Relaxed structures: PdPtSTe

In PdPtSTe, every S atom was replaced by O or Se. Each began in the structure of PdPtSTe, and the atoms and the lattice relaxed within its symmetry.

PdPtSeTe (Pmm2), held on the lattice of PdPtSTe, relaxed in PBEsol (VASP):
{"group": "Pmm2", "cell": {"a": 3.695, "b": 3.705, "c": 6.447}, "sites": [["Pd", "1c", 0.5, 0, 0.5117], ["Pt", "1b", 0, 0.5, 0.9881], ["Se", "1a", 0, 0, 0.7503], ["Te", "1a", 0, 0, 0.2499]]}
